Relaxed structures: Sn2Ge3Te5

Biaxial strain was applied to Sn2Ge3Te5 in the (001) plane. Positive strain is tensile. Indices refer to the conventional cell of the ordered crystal (C2/m). On the cubic axes of the simpler crystal in which Ge and Sn aren't told apart, (001) is of the type {311}. The atoms and the rest of the lattice relaxed, so that the only stress is the imposed one.

Sn2Ge3Te5 (C2/m), unstable to distortion according to a learned potential, relaxed in PBEsol (VASP):
{"group": "C2/m", "cell": {"a": 14.25, "b": 4.277, "c": 10.494, "beta": 119.54}, "sites": [["Ge", "2c", 0, 0, 0.5], ["Ge", "4i", 0.1005, 0.5, 0.9048], ["Sn", "4i", 0.2029, 0, 0.3016], ["Te", "2a", 0, 0, 0], ["Te", "4i", 0.0882, 0.5, 0.3941], ["Te", "4i", 0.1925, 0, 0.8054]]}

Sn2Ge3Te5 (C2/m), unstable to distortion according to a learned potential, relaxed in rev-vdW-DF2 (CP2K):
{"group": "C2/m", "cell": {"a": 14.648, "b": 4.401, "c": 10.789, "beta": 119.52}, "sites": [["Ge", "2c", 0, 0, 0.5], ["Ge", "4i", 0.1002, 0.5, 0.9034], ["Sn", "4i", 0.2022, 0, 0.3007], ["Te", "2a", 0, 0, 0], ["Te", "4i", 0.0888, 0.5, 0.3945], ["Te", "4i", 0.1929, 0, 0.8051]]}

Sn2Ge3Te5 (C2/m), +0.5% biaxial strain in the (001) plane, relaxed in PBEsol (VASP):
{"group": "C2/m", "cell": {"a": 14.322, "b": 4.298, "c": 10.456, "beta": 119.5}, "sites": [["Ge", "2c", 0, 0, 0.5], ["Ge", "4i", 0.1002, 0.5, 0.9041], ["Sn", "4i", 0.2027, 0, 0.3013], ["Te", "2a", 0, 0, 0], ["Te", "4i", 0.0883, 0.5, 0.3942], ["Te", "4i", 0.1924, 0, 0.8052]]}

Sn2Ge3Te5 (C2/m), +0.5% biaxial strain in the (001) plane, relaxed in rev-vdW-DF2 (CP2K):
{"group": "C2/m", "cell": {"a": 14.721, "b": 4.423, "c": 10.758, "beta": 119.5}, "sites": [["Ge", "2c", 0, 0, 0.5], ["Ge", "4i", 0.1, 0.5, 0.9027], ["Sn", "4i", 0.2021, 0, 0.3004], ["Te", "2a", 0, 0, 0], ["Te", "4i", 0.0887, 0.5, 0.3944], ["Te", "4i", 0.1928, 0, 0.8048]]}

Sn2Ge3Te5 (C2/m), +1% biaxial strain in the (001) plane, relaxed in PBEsol (VASP):
{"group": "C2/m", "cell": {"a": 14.394, "b": 4.319, "c": 10.421, "beta": 119.46}, "sites": [["Ge", "2c", 0, 0, 0.5], ["Ge", "4i", 0.1002, 0.5, 0.9037], ["Sn", "4i", 0.2027, 0, 0.3012], ["Te", "2a", 0, 0, 0], ["Te", "4i", 0.0881, 0.5, 0.394], ["Te", "4i", 0.1923, 0, 0.8049]]}

Sn2Ge3Te5 (C2/m), +1% biaxial strain in the (001) plane, relaxed in rev-vdW-DF2 (CP2K):
{"group": "C2/m", "cell": {"a": 14.795, "b": 4.445, "c": 10.728, "beta": 119.48}, "sites": [["Ge", "2c", 0, 0, 0.5], ["Ge", "4i", 0.0997, 0.5, 0.9019], ["Sn", "4i", 0.202, 0, 0.3001], ["Te", "2a", 0, 0, 0], ["Te", "4i", 0.0886, 0.5, 0.3942], ["Te", "4i", 0.1926, 0, 0.8045]]}

Sn2Ge3Te5 (C2/m), +1.5% biaxial strain in the (001) plane, relaxed in PBEsol (VASP):
{"group": "C2/m", "cell": {"a": 14.465, "b": 4.341, "c": 10.389, "beta": 119.43}, "sites": [["Ge", "2c", 0, 0, 0.5], ["Ge", "4i", 0.1001, 0.5, 0.9032], ["Sn", "4i", 0.2026, 0, 0.301], ["Te", "2a", 0, 0, 0], ["Te", "4i", 0.0881, 0.5, 0.394], ["Te", "4i", 0.1922, 0, 0.8047]]}

Sn2Ge3Te5 (C2/m), +1.5% biaxial strain in the (001) plane, relaxed in rev-vdW-DF2 (CP2K):
{"group": "C2/m", "cell": {"a": 14.868, "b": 4.467, "c": 10.699, "beta": 119.47}, "sites": [["Ge", "2c", 0, 0, 0.5], ["Ge", "4i", 0.0994, 0.5, 0.9011], ["Sn", "4i", 0.2019, 0, 0.2997], ["Te", "2a", 0, 0, 0], ["Te", "4i", 0.0885, 0.5, 0.3941], ["Te", "4i", 0.1924, 0, 0.8043]]}

Sn2Ge3Te5 (C2/m), +1.5% biaxial strain in the (001) plane, other dimensions held, relaxed in PBEsol (VASP):
{"group": "C2/m", "cell": {"a": 14.465, "b": 4.341, "c": 10.533, "beta": 119.91}, "sites": [["Ge", "2c", 0, 0, 0.5], ["Ge", "4i", 0.1004, 0.5, 0.9033], ["Sn", "4i", 0.2023, 0, 0.301], ["Te", "2a", 0, 0, 0], ["Te", "4i", 0.0882, 0.5, 0.3943], ["Te", "4i", 0.1924, 0, 0.805]]}

Sn2Ge3Te5 (C2/m), +1.5% biaxial strain in the (001) plane, other dimensions held, relaxed in rev-vdW-DF2 (CP2K):
{"group": "C2/m", "cell": {"a": 14.868, "b": 4.467, "c": 10.827, "beta": 119.88}, "sites": [["Ge", "2c", 0, 0, 0.5], ["Ge", "4i", 0.0998, 0.5, 0.9015], ["Sn", "4i", 0.2018, 0, 0.2998], ["Te", "2a", 0, 0, 0], ["Te", "4i", 0.0887, 0.5, 0.3944], ["Te", "4i", 0.1926, 0, 0.8046]]}
